Relaxed structures: PbS

Hydrostatic pressure was applied to PbS. The atoms and the lattice relaxed at each pressure.

PbS (Fm-3m), at 1.5 GPa, relaxed in rSCAN (VASP):
{"group": "Fm-3m", "cell": {"a": 5.905}, "sites": [["Pb", "4a", 0, 0, 0], ["S", "4b", 0, 0, 0.5]]}

PbS (Fm-3m), at 1.5 GPa, relaxed in LDA (CP2K):
{"group": "Fm-3m", "cell": {"a": 5.765}, "sites": [["Pb", "4a", 0, 0, 0], ["S", "4b", 0, 0, 0.5]]}

PbS (Fm-3m), at 3 GPa, relaxed in rSCAN (VASP):
{"group": "Fm-3m", "cell": {"a": 5.863}, "sites": [["Pb", "4a", 0, 0, 0], ["S", "4b", 0, 0, 0.5]]}

PbS (Fm-3m), at 3 GPa, relaxed in LDA (CP2K):
{"group": "Fm-3m", "cell": {"a": 5.727}, "sites": [["Pb", "4a", 0, 0, 0], ["S", "4b", 0, 0, 0.5]]}

PbS (Fm-3m), at 6 GPa, relaxed in r2SCAN (VASP):
{"group": "Fm-3m", "cell": {"a": 5.805}, "sites": [["Pb", "4a", 0, 0, 0], ["S", "4b", 0, 0, 0.5]]}

PbS (Fm-3m), at 6 GPa, relaxed in PBE (GPAW):
{"group": "Fm-3m", "cell": {"a": 5.817}, "sites": [["Pb", "4a", 0, 0, 0], ["S", "4b", 0, 0, 0.5]]}

PbS (Fm-3m), at 6 GPa, relaxed in rSCAN (VASP):
{"group": "Fm-3m", "cell": {"a": 5.79}, "sites": [["Pb", "4a", 0, 0, 0], ["S", "4b", 0, 0, 0.5]]}

PbS (Fm-3m), at 6 GPa, relaxed in LDA (CP2K):
{"group": "Fm-3m", "cell": {"a": 5.659}, "sites": [["Pb", "4a", 0, 0, 0], ["S", "4b", 0, 0, 0.5]]}
